Monoclinic Sn2Ge3C from first principles

The starting structure is that of Ge (Fd-3m), with 1/6 of the Ge replaced by C and 1/3 of the Ge replaced by Sn in one ordered arrangement.

Method
The geometry is from r2SCAN (VASP, 520 eV cutoff) under symmetry constraints. Values from the machine-learned potential SevenNet-0 follow a separate relaxation.

Computing times, on virtual CPUs of a shared AMD EPYC server
Method | k-points | One run
r2SCAN (VASP) | 10×10×7 | not given
r2SCAN (GPAW) | 10×10×7 | 6.2 min on 8 CPUs
SevenNet-0 | n/a | under 1 s on 1 CPU
One run is the wall time to compute the 6-atom cell from scratch, at fixed geometry with those k-points, plus any analysis of its bands, orbitals and charges, which differs between methods.

The formation energy's elemental references include diamond-cubic C. The density of states is a broadened average over interpolated bands, and can be 20% or more from the value at the Fermi level itself.

Structure
{"space_group": "Cm (No. 8)", "abc_angstrom": [13.095, 3.952, 5.643], "angles": [90, 114.94, 90], "sites": [["C", "2a", 0.8247, 0, 0.5876], ["Ge", "2a", 0.506, 0, 0.2717], ["Ge", "2a", 0.6884, 0, 0.6589], ["Ge", "2a", 0.1705, 0, 0.896], ["Sn", "2a", 0.9811, 0, 0.9548], ["Sn", "2a", 0.3293, 0, 0.3809]]}

Properties
Formation energy (eV/atom): r2SCAN gives 0.344, SevenNet-0 gives 0.407
Volume per atom (Å³): r2SCAN gives 22.07, SevenNet-0 gives 22.46
Bulk modulus (GPa): SevenNet-0 gives 58
Density of states at E_F (states/eV per atom): r2SCAN gives 0.05

It has no band gap in r2SCAN, and the states at the Fermi level are mainly Ge p and Sn p.

Stability
At 0 K, SevenNet-0 finds no imaginary vibration in a supercell of 48 atoms. In r2SCAN it is unstable against its elements.